Hf3ZrTi2S4Se8 (P1)

Hf3ZrTi2S4Se8 was built from Hf2TiS2Se4 (C2/m; itself made from HfSe2 by substitution) by replacing 25% of the Hf by Zr in an ordered pattern.

Method
We optimised the atoms and lattice with plane-wave r2SCAN+D3(BJ) in our DFT code. We then ran the hybrid HSE06+D3(BJ) (our DFT code) on the result. For comparison we relaxed it with rVV10 (our DFT code).

Computing times, on virtual CPUs of a shared Intel Xeon server
Method | k-points | One run
r2SCAN+D3(BJ) (our DFT code) | 5×5×3 | 4.8 min on 4 CPUs
r2SCAN+D3(BJ) (VASP) | 5×5×3 | not given
rVV10 (our DFT code) | 5×5×3 | 3.4 min on 4 CPUs
r2SCAN (our DFT code) | 5×5×3 | 3.9 min on 2 CPUs
HSE06+D3(BJ) (our DFT code) | 3×3×2 | 2.7 min on 4 CPUs
One run is the wall time to compute the 18-atom cell from scratch, at fixed geometry with those k-points, plus any analysis of its bands, orbitals and charges, which differs between methods. Semilocal runs correct the energies, forces and stresses of HSE06+D3(BJ) (our DFT code) for a coarse k-mesh, and a single run's time leaves them out.

The formation energy's elemental references include the S8 molecule. The HSE06+D3(BJ) k-mesh is coarse, which can put its gap about 0.05 eV off. A review of the runs doubts the band gap and harmonic-mean hole mass from r2SCAN+D3(BJ) (our DFT code), r2SCAN (our DFT code) and HSE06+D3(BJ) (our DFT code), as the cell may not be fully relaxed.

Structure
The crystal is triclinic (P1). Its primitive cell in POSCAR format:
Hf3ZrTi2S4Se8
1.0
-3.652 6.046 0.0013
-3.6531 -6.0467 -0.0019
1.8271 -0.0274 9.4945
S Ti Se Zr Hf
4 2 8 1 3
Direct
0.0091 0.7713 0.5586
0.5082 0.2709 0.5564
0.4902 0.7281 0.445
0.9952 0.233 0.445
0.9959 0.9962 0.9998
0.4948 0.4948 0.999
0.1842 0.9266 0.2155
0.6812 0.4234 0.2159
0.1524 0.4026 0.105
0.6515 0.9032 0.103
0.3505 0.1002 0.8952
0.8502 0.5999 0.8955
0.3177 0.5742 0.7839
0.8174 0.0741 0.7832
0.8318 0.8353 0.3335
0.3329 0.3359 0.3353
0.168 0.165 0.6649
0.6687 0.6652 0.6654

Properties
Property | r2SCAN+D3(BJ) | HSE06+D3(BJ) | rVV10
Band gap (eV) | 0.40 | 0.84 | 0.17
Formation energy (eV/atom) | −1.570 | n/a | −1.343
Volume per atom (Å³) | 23.30 | n/a | 23.87
Harmonic-mean hole mass (m_e) | 0.54 | 0.28 | n/a

In r2SCAN+D3(BJ) the gap is nearly direct in this ordered cell; the valence edge is mainly Se p; the conduction edge is mainly Ti d.